Orthorhombic KCrMnO4 from first principles

The starting structure is that of NaFeTiO4 (Pnma), with Ti replaced by Cr, Na replaced by K, and Fe replaced by Mn.

Method
VASP relaxed the atoms and the lattice in PBE+U, with PBE PAW potentials (O, K_sv, Cr_pv, Mn_pv), a 520 eV cutoff, Gaussian smearing of 0.05 eV, U = 3.7 eV on Cr d, U = 3.9 eV on Mn d and 3×8×2 k-points along the computed cell's own vectors. r2SCAN was run once at that geometry, with no U, from the same starting spins. Its potential for Cr has the 3p shell in the core. The spins are collinear and spin–orbit coupling is left out, so no moment has an orbital part. An atom's moment is the part within a sphere round it, so the atoms' moments needn't add up to the cell's. In a test, such moments on V to Ni lay typically 0.2 to 0.4 μB from measured ordered moments. In a test, a search of spin orders like the one below ended with antiparallel spins for three in four known antiferromagnets, and with parallel ones for seven in eight ferromagnets.

Computing times, on virtual CPUs of a shared Intel Xeon server
Method | k-points | Work | Runs | Total CPU time
PBE+U (VASP) | 3×8×2 | 1 cell of 28 atoms, relaxed | 7 | 6.6 h
r2SCAN (VASP) | 3×8×2 | 1 cell of 28 atoms, fixed geometry | 1 | 1.8 h
A total includes any relaxation, mostly from another method's geometry, and further runs for band edges, spin states, other properties or references, whose cells and meshes can differ.

In a metal, r2SCAN tends to overstate moments. The PBE+U formation energy is against the pure elements, each relaxed by the same method but with no U on Cr or Mn. It includes the fitted corrections of Wang et al. (2021) that the Materials Project uses: −0.687 eV for each O, −1.999 eV for each Cr and −1.668 eV for each Mn. In a test on known compounds, such values lay typically 0.05 eV per atom from measured enthalpies, and over 0.18 in one case of ten. It doesn't show whether the crystal is stable against other compounds.

Results
Property | Method and value
Net spin moment of the 28-atom cell | PBE+U gives 24.00 μB, r2SCAN gives 24.00 μB
Formation energy | PBE+U gives −2.016 eV/atom
Volume | PBE+U gives 12.04 Å³ per atom

In PBE+U the state given has parallel spins, and no gap or one of under 0.1 eV. Its spins started with sizes of 4 μB on Cr and 5 μB on Mn. The crystal was first relaxed from a start with parallel spins, and two other patterns of signs were then tried at that geometry. The first state is the one given. The nearest other had antiparallel spins that don't cancel, with a net moment of 2.50 μB for this cell, and lay 110 meV per atom of Cr or Mn above it. An order that wasn't tried may lie lower. The relaxation kept the symmetry of the atoms and their starting spins. Any distortions of under 0.02 Å were then averaged out.

Structure
The crystal is orthorhombic, Pnma (No. 62), with a = 9.331 Å, b = 2.970 Å, c = 12.164 Å. These and the sites are of the conventional cell, and the computed one has 28 atoms.

Element | Site | Position | Spin moment in PBE+U (μB) | Spin moment in r2SCAN (μB)
O | 4c | 0.1106, 3/4, 0.1795 | −0.12 | −0.05
O | 4c | 0.1145, 1/4, 0.3882 | −0.11 | −0.03
O | 4c | 0.1083, 1/4, 0.9542 | −0.14 | −0.05
O | 4c | 0.3474, 1/4, 0.2744 | −0.14 | −0.06
K | 4c | 0.1231, 1/4, 0.5965 | 0.00 | 0.00
Cr | 4c | 0.2196, 3/4, 0.3277 | 2.83 | 2.70
Mn | 4c | 0.0003, 1/4, 0.1178 | 3.57 | 3.34